ZrCuPdAl (F-43m)

ZrCuPdAl was modelled from ZrRhPdAl (I-4m2) by replacing Rh by Cu.

r2SCAN: meta-GGA DFT (our DFT code), gave the structure
PBEsol: plane-wave DFT (our DFT code), relaxed for itself

Computing times, on virtual CPUs of a shared AMD EPYC server
Method | k-points | One run
r2SCAN (our DFT code) | 13×13×13 | 41 s on 1 CPU
PBEsol (our DFT code) | 13×13×13 | 30 s on 1 CPU
MS1 (VASP) | 13×13×13 | not given
r2SCAN+SOC (our DFT code) | 13×13×13 | 68 s on 1 CPU
HSE06 (our DFT code) | 11×11×11 | 34 s on 8 CPUs
One run is the wall time to compute the 4-atom cell from scratch, at fixed geometry with those k-points, plus any analysis of its bands, orbitals and charges, which differs between methods.

The cell's proportions changed by 26% as it relaxed. The plasma energy is the unscreened one, from the bands' slopes on the Fermi surface, which was sampled on a fine grid of its own, and not on the k-mesh. It is not the plasmon's energy, which is shifted by transitions between bands. Among metals that have been measured, Drude fits to optical data mostly come within 10% of such values for simple and noble metals. They are up to about 40% lower for transition metals and their compounds, and lower still for strongly correlated ones. The resistivity is only the part that phonons cause in a perfect, ordered crystal, by the Boltzmann equation with harmonic phonons and no thermal expansion. In tests, half of 74 compounds measured 1.1 to 2 times r2SCAN's value, or 1.2 to 2.1 times PBEsol's, in part from their defects. A quarter measured more, carbides often several times as much, and a few about a third less than was computed.

Property | Method and value
Formation energy (eV/atom) | r2SCAN gives −0.629, PBEsol gives −0.614
Volume per atom (Å³) | r2SCAN gives 15.81, PBEsol gives 15.54
Resistivity from phonons at 300 K (mean over directions), in μΩ cm | r2SCAN gives 43.0, PBEsol gives 46.8
Drude plasma energy (mean over directions), in eV | r2SCAN gives 3.82, PBEsol gives 3.73

It has no band gap in r2SCAN. It has none in HSE06 either. The machine-learned potential PET-OMAD-S has no result, as it relaxes the parent to another structure.

At 0 K, r2SCAN finds no imaginary vibration in a supercell of 256 atoms.

Cubic, F-43m (No. 216), with a = 6.324 Å
Al 4b (0, 0, 1/2)
Zr 4a (0, 0, 0)
Cu 4d (1/4, 1/4, 3/4)
Pd 4c (1/4, 1/4, 1/4)